Relaxed structures: Ag2InSn

The amount of Al in Ag2InSn was varied, by putting it in place of one Sn atom in cells of 32 and 16 atoms. In each cell the atoms and the lattice relaxed.

Al substituting for Sn in Ag2InSn (P4/mmm), 12.5% Al, relaxed in PBEsol (VASP):
{"group": "I4/mmm", "cell": {"a": 8.712, "c": 16.936}, "sites": [["Ag", "16n", 0, 0.24, 0.3785], ["Ag", "16n", 0, 0.2528, 0.1234], ["Al", "2b", 0, 0, 0.5], ["In", "8f", 0.25, 0.25, 0.25], ["In", "8h", 0.2441, 0.2441, 0.5], ["Sn", "2a", 0, 0, 0], ["Sn", "4c", 0, 0.5, 0], ["Sn", "4d", 0, 0.5, 0.25], ["Sn", "4e", 0, 0, 0.2472]]}

Al substituting for Sn in Ag2InSn (P4/mmm), 25% Al, relaxed in PBEsol (VASP):
{"group": "I4/mmm", "cell": {"a": 8.618, "c": 8.537}, "sites": [["Ag", "16n", 0, 0.2432, 0.2449], ["Al", "2a", 0, 0, 0], ["In", "8h", 0.2454, 0.2454, 0], ["Sn", "2b", 0, 0, 0.5], ["Sn", "4c", 0, 0.5, 0]]}
